Hg2Pb3S3Se2 (Imm2)

Hg2Pb3S3Se2 was built from Mg2Pb3S3Se2 (Imm2; itself made from PbS by substitution) by replacing Mg by Hg.

We optimised the atoms and lattice with plane-wave PBEsol in VASP, keeping the symmetry. For comparison we relaxed it with the machine-learned potential PET-OMat-S and r2SCAN (VASP).

Computing times, on virtual CPUs of a shared AMD EPYC server
Method | k-points | One run
PBEsol (VASP) | 8×8×8 | 2.6 min on 8 CPUs
r2SCAN (VASP) | 8×8×8 | 3.2 min on 16 CPUs
HSE06 (VASP) | 4×4×4 | 41 min on 16 CPUs
PET-OMat-S | n/a | under 1 s on 1 CPU
One run is the wall time to compute the 10-atom cell from scratch, at fixed geometry with those k-points, plus any analysis of its bands, orbitals and charges, which differs between methods.

A machine-learned potential finds that this structure, once disturbed, distorts and gains at least 53 meV per atom. The formation energy's elemental references include the S8 molecule. The density of states is a broadened average over interpolated bands, and can be 20% or more from the value at the Fermi level itself.

The crystal is orthorhombic (Imm2). Its primitive cell in JSON:
{"lattice_angstrom": [[-4.0904, 0.0, 0.0], [0.0, -5.9127, 0.0], [2.0452, 2.9564, 10.1487]], "species": ["Hg", "Hg", "S", "S", "S", "Se", "Se", "Pb", "Pb", "Pb"], "fractional": [[0.9991, 0.9991, 0.9981], [0.1989, 0.1989, 0.3979], [0.2042, 0.7042, 0.4084], [0.7887, 0.2887, 0.5773], [0.4079, 0.9079, 0.8159], [0.9984, 0.4984, 0.9968], [0.6009, 0.1009, 0.2019], [0.6056, 0.6056, 0.2113], [0.8018, 0.8018, 0.6037], [0.3944, 0.3944, 0.7888]]}

At 0 K, PET-OMat-S finds it unstable, with imaginary vibration at the zone centre (down to 87i cm⁻¹).

Property | PBEsol | PET-OMat-S | r2SCAN
Formation energy (eV/atom) | −0.335 | −0.309 | n/a
Volume per atom (Å³) | 24.55 | 26.10 | 25.51
Density of states at E_F (states/eV per atom) | 0.16 | n/a | 0.10

It has no band gap in PBEsol.